Relaxed structures: Sc2AlN3

In Sc2AlN3, every Al atom was replaced by Ga, Y or In. Each began in the structure of Sc2AlN3, and the atoms and the lattice relaxed within its symmetry.

Sc2AlN3 (I4/mmm), relaxed in PBEsol (VASP):
{"group": "I4/mmm", "cell": {"a": 3.098, "c": 12.973}, "sites": [["Al", "2b", 0, 0, 0.5], ["N", "2a", 0, 0, 0], ["N", "4e", 0, 0, 0.3404], ["Sc", "4e", 0, 0, 0.163]]}

Sc2GaN3 (I4/mmm), relaxed in PBEsol (VASP):
{"group": "I4/mmm", "cell": {"a": 3.126, "c": 13.153}, "sites": [["Ga", "2b", 0, 0, 0.5], ["N", "2a", 0, 0, 0], ["N", "4e", 0, 0, 0.336], ["Sc", "4e", 0, 0, 0.1633]]}

Sc2YN3 (I4/mmm), relaxed in PBEsol (VASP):
{"group": "I4/mmm", "cell": {"a": 3.274, "c": 13.793}, "sites": [["N", "2a", 0, 0, 0], ["N", "4e", 0, 0, 0.3278], ["Sc", "4e", 0, 0, 0.1709], ["Y", "2b", 0, 0, 0.5]]}

Sc2GaN3 (I4/mmm), held on the lattice of Sc2AlN3, relaxed in PBEsol (VASP):
{"group": "I4/mmm", "cell": {"a": 3.099, "c": 12.97}, "sites": [["Ga", "2b", 0, 0, 0.5], ["N", "2a", 0, 0, 0], ["N", "4e", 0, 0, 0.336], ["Sc", "4e", 0, 0, 0.1636]]}

Sc2GaN3 (I4/mmm), held on the lattice of Sc2AlN3, relaxed in LDA (Quantum ESPRESSO):
{"group": "I4/mmm", "cell": {"a": 3.07, "c": 12.853}, "sites": [["Ga", "2b", 0, 0, 0.5], ["N", "2a", 0, 0, 0], ["N", "4e", 0, 0, 0.3358], ["Sc", "4e", 0, 0, 0.1638]]}
